Relaxed structures: Mg2Zn4S3Se3

One point defect at a time was put into Mg2Zn4S3Se3: S vacancy (site 1 of 3); Zn vacancy (site 4 of 4). The perfect cell has 24 atoms. Its lattice was held, and the atoms relaxed.

Mg2Zn4S3Se3 (Cm), relaxed in PBEsol:
{"group": "Cm", "cell": {"a": 20.577, "b": 3.944, "c": 6.866, "beta": 109.42}, "sites": [["Mg", "2a", 0.0016, 0, 0.0005], ["Mg", "2a", 0.333, 0.5, 0.1566], ["S", "2a", 0.0417, 0, 0.6986], ["S", "2a", 0.043, 0.5, 0.2196], ["S", "2a", 0.3747, 0.5, 0.8644], ["Se", "2a", 0.2016, 0.5, 0.036], ["Se", "2a", 0.2089, 0, 0.5442], ["Se", "2a", 0.3804, 0, 0.39], ["Zn", "2a", 0.0059, 0.5, 0.5058], ["Zn", "2a", 0.1606, 0, 0.8239], ["Zn", "2a", 0.1629, 0.5, 0.3347], ["Zn", "2a", 0.3354, 0, 0.6756]]}

A neutral S vacancy (site 1 of 3) in Mg2Zn4S3Se3 (Cm), 24-atom cell, relaxed in PBEsol:
23
Lattice="0 7.887 0 2.2848 3.9435 -6.4752 -10.2883 1.9718 -0.0024" pbc="T T T"
Mg -7.938 9.782 -6.448
Se -3.958 7.889 -6.251
Se -3.845 11.831 -6.23
Mg -1.294 11.733 -5.695
Mg -1.556 7.748 -5.383
S -7.669 7.739 -5.114
S -7.594 11.794 -5.05
Zn -5.37 4.029 -4.301
Zn -5.451 7.796 -4.332
Se -1.054 9.816 -3.97
Se -1.156 5.767 -3.878
Zn -9.102 7.831 -3.264
Zn -9.003 3.912 -3.176
Se -5.019 9.856 -2.987
Se -4.822 5.955 -2.873
Zn -2.753 2.509 -2.41
S -8.785 9.791 -1.963
S -8.729 5.889 -1.948
Zn -2.482 6.316 -1.657
Zn -6.555 5.939 -1.166
Zn -6.624 9.845 -1.108
S -2.272 3.99 -0.779
Mg -0.177 7.729 -0.111

A neutral Zn vacancy (site 4 of 4) in Mg2Zn4S3Se3 (Cm), 24-atom cell, spin-polarized, relaxed in PBEsol:
23
Lattice="0 7.887 0 2.2848 3.9435 -6.4752 -10.2883 1.9718 -0.0024" pbc="T T T"
Mg -7.964 5.964 -6.442
Mg -7.942 9.806 -6.428
Se -3.948 11.825 -6.259
Se -4.003 7.882 -6.207
Mg -1.544 7.889 -5.469
Mg -1.5 11.836 -5.461
S -7.618 11.832 -5.053
S -7.549 7.878 -5.043
Zn -5.433 3.946 -4.295
Se -1.074 5.922 -3.941
Se -1.078 9.859 -3.941
Zn -8.983 7.884 -3.283
Zn -9.032 3.94 -3.198
Se -4.939 5.949 -2.979
Se -4.94 9.84 -2.961
Zn -2.661 1.991 -2.082
Zn -2.656 5.904 -2.09
S -8.746 5.922 -1.963
S -8.752 9.846 -1.964
Zn -6.582 5.881 -1.174
Zn -6.595 9.881 -1.167
S -2.256 3.952 -0.856
S -2.27 7.886 -0.885
